Relaxed structures: Ti5Ge3

In Ti5Ge3, one Ge atom in 12 was replaced by Co, Ni or Pb. All runs used one cell of 32 atoms, in which the atoms and the lattice relaxed.

Ti5Ge3 (P63/mcm), relaxed in r2SCAN+rVV10:
{"group": "P6_3/mcm", "cell": {"a": 7.529, "c": 5.181}, "sites": [["Ge", "6g", 0, 0.3895, 0.75], ["Ti", "4d", "1/3", "2/3", 0], ["Ti", "6g", 0, 0.2506, 0.25]]}

Co substituting for Ge in Ti5Ge3 (P63/mcm), 1 in 12, relaxed in r2SCAN:
{"group": "Amm2", "cell": {"a": 10.393, "b": 13.004, "c": 7.531}, "sites": [["Co", "2a", 0, 0, 0.6135], ["Ge", "2b", 0.5, 0, 0.6118], ["Ge", "4c", 0.2436, 0, 0.3923], ["Ge", "4d", 0, 0.1936, 0.1922], ["Ge", "4e", 0.5, 0.1952, 0.1948], ["Ge", "8f", 0.2497, 0.1951, 0.8065], ["Ti", "2a", 0, 0, 0.2482], ["Ti", "2b", 0.5, 0, 0.2494], ["Ti", "4c", 0.241, 0, 0.7469], ["Ti", "4d", 0, 0.1192, 0.8681], ["Ti", "4e", 0.5, 0.1243, 0.8769], ["Ti", "8f", 0.1231, 0.1643, 0.5025], ["Ti", "8f", 0.2529, 0.1221, 0.125], ["Ti", "8f", 0.3744, 0.1659, 0.4996]]}

Co substituting for Ge in Ti5Ge3 (P63/mcm), 1 in 12, relaxed in PBEsol:
{"group": "Amm2", "cell": {"a": 10.291, "b": 12.919, "c": 7.482}, "sites": [["Co", "2a", 0, 0, 0.6101], ["Ge", "2b", 0.5, 0, 0.6109], ["Ge", "4c", 0.2441, 0, 0.3927], ["Ge", "4d", 0, 0.1943, 0.1929], ["Ge", "4e", 0.5, 0.1955, 0.1953], ["Ge", "8f", 0.2494, 0.1956, 0.8062], ["Ti", "2a", 0, 0, 0.2465], ["Ti", "2b", 0.5, 0, 0.249], ["Ti", "4c", 0.2416, 0, 0.7478], ["Ti", "4d", 0, 0.1189, 0.8695], ["Ti", "4e", 0.5, 0.124, 0.8772], ["Ti", "8f", 0.1228, 0.1639, 0.5027], ["Ti", "8f", 0.2525, 0.1219, 0.1246], ["Ti", "8f", 0.3742, 0.1659, 0.4997]]}

Co substituting for Ge in Ti5Ge3 (P63/mcm), 1 in 12, relaxed in r2SCAN+rVV10:
{"group": "Amm2", "cell": {"a": 10.358, "b": 12.971, "c": 7.513}, "sites": [["Co", "2a", 0, 0, 0.6124], ["Ge", "2b", 0.5, 0, 0.6115], ["Ge", "4c", 0.2435, 0, 0.3926], ["Ge", "4d", 0, 0.1938, 0.1925], ["Ge", "4e", 0.5, 0.1953, 0.1949], ["Ge", "8f", 0.2497, 0.1953, 0.8064], ["Ti", "2a", 0, 0, 0.2474], ["Ti", "2b", 0.5, 0, 0.2491], ["Ti", "4c", 0.2414, 0, 0.7474], ["Ti", "4d", 0, 0.1191, 0.8687], ["Ti", "4e", 0.5, 0.124, 0.8772], ["Ti", "8f", 0.123, 0.1643, 0.5026], ["Ti", "8f", 0.2528, 0.1218, 0.1247], ["Ti", "8f", 0.3744, 0.1659, 0.4996]]}

Co substituting for Ge in Ti5Ge3 (P63/mcm), 1 in 12, relaxed in HSE06:
{"group": "Amm2", "cell": {"a": 10.35, "b": 12.95, "c": 7.504}, "sites": [["Co", "2a", 0, 0, 0.6232], ["Ge", "2b", 0.5, 0, 0.6111], ["Ge", "4c", 0.2441, 0, 0.392], ["Ge", "4d", 0, 0.1942, 0.1921], ["Ge", "4e", 0.5, 0.1955, 0.1949], ["Ge", "8f", 0.2495, 0.1956, 0.8063], ["Ti", "2a", 0, 0, 0.244], ["Ti", "2b", 0.5, 0, 0.2482], ["Ti", "4c", 0.2416, 0, 0.7483], ["Ti", "4d", 0, 0.1179, 0.8682], ["Ti", "4e", 0.5, 0.123, 0.8781], ["Ti", "8f", 0.123, 0.1636, 0.5019], ["Ti", "8f", 0.2537, 0.1207, 0.1236], ["Ti", "8f", 0.3743, 0.166, 0.4997]]}

Ni substituting for Ge in Ti5Ge3 (P63/mcm), 1 in 12, relaxed in r2SCAN:
{"group": "Amm2", "cell": {"a": 10.397, "b": 13.006, "c": 7.532}, "sites": [["Ge", "2b", 0.5, 0, 0.6114], ["Ge", "4c", 0.2455, 0, 0.3916], ["Ge", "4d", 0, 0.194, 0.1932], ["Ge", "4e", 0.5, 0.1949, 0.1948], ["Ge", "8f", 0.2492, 0.1949, 0.8061], ["Ni", "2a", 0, 0, 0.6086], ["Ti", "2a", 0, 0, 0.2486], ["Ti", "2b", 0.5, 0, 0.25], ["Ti", "4c", 0.2442, 0, 0.7482], ["Ti", "4d", 0, 0.1204, 0.8711], ["Ti", "4e", 0.5, 0.1247, 0.8762], ["Ti", "8f", 0.1236, 0.1643, 0.5022], ["Ti", "8f", 0.2522, 0.1226, 0.1247], ["Ti", "8f", 0.3747, 0.1663, 0.4998]]}

Ni substituting for Ge in Ti5Ge3 (P63/mcm), 1 in 12, relaxed in PBEsol:
{"group": "Amm2", "cell": {"a": 10.295, "b": 12.922, "c": 7.485}, "sites": [["Ge", "2b", 0.5, 0, 0.6107], ["Ge", "4c", 0.2458, 0, 0.3919], ["Ge", "4d", 0, 0.1946, 0.1938], ["Ge", "4e", 0.5, 0.1953, 0.1953], ["Ge", "8f", 0.2491, 0.1954, 0.8058], ["Ni", "2a", 0, 0, 0.6073], ["Ti", "2a", 0, 0, 0.2464], ["Ti", "2b", 0.5, 0, 0.2495], ["Ti", "4c", 0.2443, 0, 0.7489], ["Ti", "4d", 0, 0.1201, 0.8722], ["Ti", "4e", 0.5, 0.1244, 0.8766], ["Ti", "8f", 0.1233, 0.1641, 0.5023], ["Ti", "8f", 0.2519, 0.1224, 0.1243], ["Ti", "8f", 0.3744, 0.1663, 0.4999]]}

Ni substituting for Ge in Ti5Ge3 (P63/mcm), 1 in 12, relaxed in r2SCAN+rVV10:
{"group": "Amm2", "cell": {"a": 10.363, "b": 12.975, "c": 7.514}, "sites": [["Ge", "2a", 0, 0, 0.6111], ["Ge", "4c", 0.2545, 0, 0.3918], ["Ge", "4d", 0, 0.1951, 0.195], ["Ge", "4e", 0.5, 0.1942, 0.1934], ["Ge", "8f", 0.2508, 0.1951, 0.806], ["Ni", "2b", 0.5, 0, 0.6082], ["Ti", "2a", 0, 0, 0.2495], ["Ti", "2b", 0.5, 0, 0.2478], ["Ti", "4c", 0.2557, 0, 0.7487], ["Ti", "4d", 0, 0.1245, 0.8764], ["Ti", "4e", 0.5, 0.1202, 0.8715], ["Ti", "8f", 0.1254, 0.1663, 0.4998], ["Ti", "8f", 0.2479, 0.1225, 0.1244], ["Ti", "8f", 0.3764, 0.1643, 0.5022]]}

Ni substituting for Ge in Ti5Ge3 (P63/mcm), 1 in 12, relaxed in HSE06:
{"group": "Amm2", "cell": {"a": 10.355, "b": 12.954, "c": 7.504}, "sites": [["Ge", "2b", 0.5, 0, 0.6106], ["Ge", "4c", 0.2457, 0, 0.3916], ["Ge", "4d", 0, 0.1946, 0.1936], ["Ge", "4e", 0.5, 0.1952, 0.1949], ["Ge", "8f", 0.2488, 0.1952, 0.8058], ["Ni", "2a", 0, 0, 0.6106], ["Ti", "2a", 0, 0, 0.245], ["Ti", "2b", 0.5, 0, 0.2477], ["Ti", "4c", 0.2451, 0, 0.7506], ["Ti", "4d", 0, 0.1198, 0.8726], ["Ti", "4e", 0.5, 0.1237, 0.8772], ["Ti", "8f", 0.1238, 0.1638, 0.502], ["Ti", "8f", 0.2525, 0.1216, 0.1236], ["Ti", "8f", 0.3748, 0.1664, 0.4997]]}

Pb substituting for Ge in Ti5Ge3 (P63/mcm), 1 in 12, relaxed in r2SCAN:
{"group": "Amm2", "cell": {"a": 10.465, "b": 13.2, "c": 7.578}, "sites": [["Ge", "2a", 0, 0, 0.6087], ["Ge", "4c", 0.2497, 0, 0.3886], ["Ge", "4d", 0, 0.1943, 0.1931], ["Ge", "4e", 0.5, 0.195, 0.1987], ["Ge", "8f", 0.2481, 0.1933, 0.8048], ["Pb", "2b", 0.5, 0, 0.6121], ["Ti", "2a", 0, 0, 0.2479], ["Ti", "2b", 0.5, 0, 0.2345], ["Ti", "4c", 0.2392, 0, 0.7539], ["Ti", "4d", 0, 0.1264, 0.8726], ["Ti", "4e", 0.5, 0.1321, 0.884], ["Ti", "8f", 0.124, 0.1666, 0.4988], ["Ti", "8f", 0.2494, 0.1269, 0.1271], ["Ti", "8f", 0.3717, 0.1721, 0.498]]}

Pb substituting for Ge in Ti5Ge3 (P63/mcm), 1 in 12, relaxed in PBEsol:
{"group": "Amm2", "cell": {"a": 10.366, "b": 13.116, "c": 7.525}, "sites": [["Ge", "2a", 0, 0, 0.6078], ["Ge", "4c", 0.2496, 0, 0.3893], ["Ge", "4d", 0, 0.1947, 0.1934], ["Ge", "4e", 0.5, 0.1954, 0.1991], ["Ge", "8f", 0.248, 0.1937, 0.8045], ["Pb", "2b", 0.5, 0, 0.6112], ["Ti", "2a", 0, 0, 0.2465], ["Ti", "2b", 0.5, 0, 0.2333], ["Ti", "4c", 0.2394, 0, 0.7553], ["Ti", "4d", 0, 0.1259, 0.8729], ["Ti", "4e", 0.5, 0.1318, 0.8843], ["Ti", "8f", 0.124, 0.1665, 0.4988], ["Ti", "8f", 0.2496, 0.1266, 0.1267], ["Ti", "8f", 0.3716, 0.172, 0.4981]]}

Pb substituting for Ge in Ti5Ge3 (P63/mcm), 1 in 12, relaxed in r2SCAN+rVV10:
{"group": "Amm2", "cell": {"a": 10.428, "b": 13.168, "c": 7.558}, "sites": [["Ge", "2a", 0, 0, 0.6084], ["Ge", "4c", 0.2497, 0, 0.3889], ["Ge", "4d", 0, 0.1945, 0.1933], ["Ge", "4e", 0.5, 0.1951, 0.1988], ["Ge", "8f", 0.2481, 0.1935, 0.8047], ["Pb", "2b", 0.5, 0, 0.6117], ["Ti", "2a", 0, 0, 0.2472], ["Ti", "2b", 0.5, 0, 0.2341], ["Ti", "4c", 0.2395, 0, 0.7546], ["Ti", "4d", 0, 0.1261, 0.8729], ["Ti", "4e", 0.5, 0.1318, 0.8841], ["Ti", "8f", 0.1241, 0.1665, 0.4988], ["Ti", "8f", 0.2494, 0.1266, 0.1268], ["Ti", "8f", 0.3718, 0.172, 0.4981]]}

Pb substituting for Ge in Ti5Ge3 (P63/mcm), 1 in 12, relaxed in HSE06:
{"group": "Amm2", "cell": {"a": 10.408, "b": 13.139, "c": 7.558}, "sites": [["Ge", "2a", 0, 0, 0.6082], ["Ge", "4c", 0.2498, 0, 0.3892], ["Ge", "4d", 0, 0.195, 0.1938], ["Ge", "4e", 0.5, 0.1955, 0.1992], ["Ge", "8f", 0.2483, 0.1939, 0.8041], ["Pb", "2b", 0.5, 0, 0.6114], ["Ti", "2a", 0, 0, 0.247], ["Ti", "2b", 0.5, 0, 0.2345], ["Ti", "4c", 0.2396, 0, 0.7546], ["Ti", "4d", 0, 0.1256, 0.8736], ["Ti", "4e", 0.5, 0.131, 0.8851], ["Ti", "8f", 0.1242, 0.1665, 0.4987], ["Ti", "8f", 0.2493, 0.1259, 0.126], ["Ti", "8f", 0.3721, 0.172, 0.4981]]}
